Relaxed structures: BaCaSb

One point defect at a time was put into BaCaSb: Ba-on-Ca antisite; Sb vacancy. The perfect cell has 24 atoms. Its lattice was held, and the atoms relaxed.

A neutral Ba-on-Ca antisite in BaCaSb (P4/nmm), 24-atom cell, relaxed in r2SCAN:
{"group": "I-4m2", "cell": {"a": 9.991, "c": 17.918}, "sites": [["Ba", "2a", 0, 0, 0], ["Ba", "8i", 0, 0.2488, 0.32], ["Ba", "8i", 0, 0.2508, 0.8187], ["Ca", "2b", 0, 0, 0.5], ["Ca", "4f", 0, 0.5, 0.5003], ["Ca", "8g", 0.2486, 0.2486, 0], ["Sb", "8i", 0, 0.2496, 0.6143], ["Sb", "8i", 0, 0.2618, 0.123]]}

A neutral Ba-on-Ca antisite in BaCaSb (P4/nmm), 24-atom cell, relaxed in PBEsol:
{"group": "I-4m2", "cell": {"a": 9.858, "c": 17.591}, "sites": [["Ba", "2a", 0, 0, 0], ["Ba", "8i", 0, 0.248, 0.3195], ["Ba", "8i", 0, 0.2496, 0.8191], ["Ca", "2b", 0, 0, 0.5], ["Ca", "4f", 0, 0.5, 0.5004], ["Ca", "8g", 0.2499, 0.2499, 0], ["Sb", "8i", 0, 0.2502, 0.6156], ["Sb", "8i", 0, 0.2621, 0.1223]]}

A neutral Sb vacancy in BaCaSb (P4/nmm), 24-atom cell, relaxed in r2SCAN:
{"group": "I4mm", "cell": {"a": 9.991, "c": 17.918}, "sites": [["Ba", "2a", 0, 0, 0.1787], ["Ba", "2a", 0, 0, 0.677], ["Ba", "4b", 0, 0.5, 0.1807], ["Ba", "8c", 0.2475, 0.2475, 0.8188], ["Ca", "8d", 0, 0.2473, 0.5014], ["Ca", "8d", 0, 0.2497, 0.9995], ["Sb", "2a", 0, 0, 0.8821], ["Sb", "4b", 0, 0.5, 0.3842], ["Sb", "8c", 0.2484, 0.2484, 0.1176]]}

A neutral Sb vacancy in BaCaSb (P4/nmm), 24-atom cell, relaxed in PBEsol:
{"group": "I4mm", "cell": {"a": 9.858, "c": 17.591}, "sites": [["Ba", "2a", 0, 0, 0.181], ["Ba", "2a", 0, 0, 0.6779], ["Ba", "4b", 0, 0.5, 0.1805], ["Ba", "8c", 0.247, 0.247, 0.8185], ["Ca", "8d", 0, 0.2471, 0.5008], ["Ca", "8d", 0, 0.2495, 0.9998], ["Sb", "2a", 0, 0, 0.8818], ["Sb", "4b", 0, 0.5, 0.3839], ["Sb", "8c", 0.2486, 0.2486, 0.1176]]}
